Relaxed structures: HgZnSSe

In HgZnSSe, every Hg atom was replaced by Mg or Cd. Each began in the structure of HgZnSSe, and the atoms and the lattice relaxed within its symmetry.

HgZnSSe (R3m), relaxed in PBEsol (Quantum ESPRESSO):
{"group": "R3m", "cell": {"a": 4.028, "c": 20.275}, "sites": [["Hg", "3a", 0, 0, 0.0076], ["S", "3a", 0, 0, 0.1309], ["Se", "3a", 0, 0, 0.6157], ["Zn", "3a", 0, 0, 0.4958]]}

MgZnSSe (R3m), relaxed in PBEsol (Quantum ESPRESSO):
{"group": "R3m", "cell": {"a": 3.965, "c": 19.724}, "sites": [["Mg", "3a", 0, 0, 0.9954], ["S", "3a", 0, 0, 0.8715], ["Se", "3a", 0, 0, 0.3799], ["Zn", "3a", 0, 0, 0.5032]]}

MgZnSSe (R3m), relaxed in PBE (GPAW):
{"group": "R3m", "cell": {"a": 4.027, "c": 19.928}, "sites": [["Mg", "3a", 0, 0, 0.0041], ["S", "3a", 0, 0, 0.1278], ["Se", "3a", 0, 0, 0.621], ["Zn", "3a", 0, 0, 0.497]]}

CdZnSSe (R3m), relaxed in PBEsol (Quantum ESPRESSO):
{"group": "R3m", "cell": {"a": 4.016, "c": 20.14}, "sites": [["Cd", "3a", 0, 0, 0.9939], ["S", "3a", 0, 0, 0.8694], ["Se", "3a", 0, 0, 0.3831], ["Zn", "3a", 0, 0, 0.5037]]}

CdZnSSe (R3m), held on the lattice of HgZnSSe, relaxed in PBEsol (Quantum ESPRESSO):
{"group": "R3m", "cell": {"a": 4.028, "c": 20.275}, "sites": [["Cd", "3a", 0, 0, 0.9939], ["S", "3a", 0, 0, 0.8696], ["Se", "3a", 0, 0, 0.383], ["Zn", "3a", 0, 0, 0.5034]]}

CdZnSSe (R3m), held on the lattice of HgZnSSe, relaxed in PBE (GPAW):
{"group": "R3m", "cell": {"a": 4.109, "c": 20.629}, "sites": [["Cd", "3a", 0, 0, 0.9945], ["S", "3a", 0, 0, 0.87], ["Se", "3a", 0, 0, 0.3824], ["Zn", "3a", 0, 0, 0.503]]}
